Relaxed structures: WTe2

The amount of I in a sheet of strained WTe2 was varied, by putting it in place of one Te atom in cells of 36, 21 and 12 atoms. In each cell the atoms relaxed at a fixed lattice.

A sheet of WTe2, under +2% of biaxial strain in its plane, relaxed in PBEsol (GPAW):
3
Lattice="3.5652 0 0 -1.7826 3.0875 0 0 0 16.6455" pbc="T T F"
Te 1.783 1.029 6.543
W 0 2.058 8.323
Te 1.783 1.029 10.103

I substituting for Te in a sheet of WTe2, under +2% of biaxial strain in its plane, 4.17% I, relaxed in PBEsol (GPAW):
36
Lattice="-10.6955 -6.175 0 10.6955 -6.175 0 0 0 16.6455" pbc="T T F"
Te -0.012 -8.211 6.536
Te 3.577 -8.211 6.536
Te -5.322 -5.147 6.536
Te 8.887 -5.147 6.536
Te -0.014 -2.08 6.536
Te 3.579 -2.08 6.536
Te -3.576 -8.227 6.559
Te 1.783 -5.159 6.559
I -8.913 -5.146 6.569
Te -1.783 -5.146 6.558
Te 5.348 -5.146 6.558
Te -3.554 -2.052 6.559
W -3.557 -10.291 8.325
W -0.052 -10.262 8.317
W -5.371 -7.191 8.325
W -1.779 -7.211 8.325
W 1.783 -7.231 8.325
W 5.344 -7.211 8.325
W -7.078 -4.087 8.317
W -3.573 -4.116 8.325
W 0.004 -4.11 8.325
W 3.561 -4.11 8.325
W 1.783 -1.089 8.317
W -1.759 -1.016 8.325
Te -8.913 -5.146 10.045
Te -1.784 -11.314 10.109
Te -3.575 -8.227 10.092
Te -0.006 -8.236 10.109
Te 3.572 -8.236 10.109
Te 1.783 -5.158 10.092
Te -5.346 -5.139 10.109
Te -1.783 -5.146 10.096
Te 5.348 -5.146 10.096
Te -3.555 -2.052 10.092
Te 0.005 -2.063 10.109
Te 3.56 -2.063 10.109

I substituting for Te in a sheet of WTe2, under +2% of biaxial strain in its plane, 7.14% I, spin-polarized, relaxed in PBEsol (GPAW):
21
Lattice="-8.9129 3.0875 0 1.7826 -9.2626 0 0 0 16.6455" pbc="T T F"
I -5.348 -5.146 6.516
Te -1.769 -5.147 6.541
Te -0.007 -2.069 6.541
Te -7.136 -2.046 6.541
Te -0.024 -8.226 6.55
Te -3.546 -2.041 6.55
Te -5.342 1.004 6.55
W -1.8 -7.192 8.328
W -7.153 -4.101 8.323
W -3.541 -4.105 8.323
W 0 -4.117 8.322
W -5.35 -1.05 8.328
W -1.763 -1.021 8.328
W -7.132 2.031 8.323
Te -0.004 -8.22 10.102
Te -5.348 -5.146 10.08
Te -1.784 -5.136 10.109
Te -7.138 -2.064 10.109
Te -3.552 -2.061 10.102
Te 0.009 -2.062 10.109
Te -5.357 1.019 10.102

I substituting for Te in a sheet of WTe2, under +2% of biaxial strain in its plane, 12.5% I, relaxed in PBEsol (GPAW):
12
Lattice="7.1303 0 0 -3.5652 6.175 0 0 0 16.6455" pbc="T T F"
Te 5.348 1.006 6.507
Te 0.02 4.128 6.507
Te 3.545 4.128 6.507
I 1.783 1.029 6.625
W -0.12 2.128 8.324
W 3.686 2.128 8.324
W -1.783 5.007 8.324
W 1.783 5.146 8.326
Te 1.783 1.029 10.008
Te 5.348 1.018 10.141
Te 0.01 4.122 10.141
Te 3.555 4.122 10.141
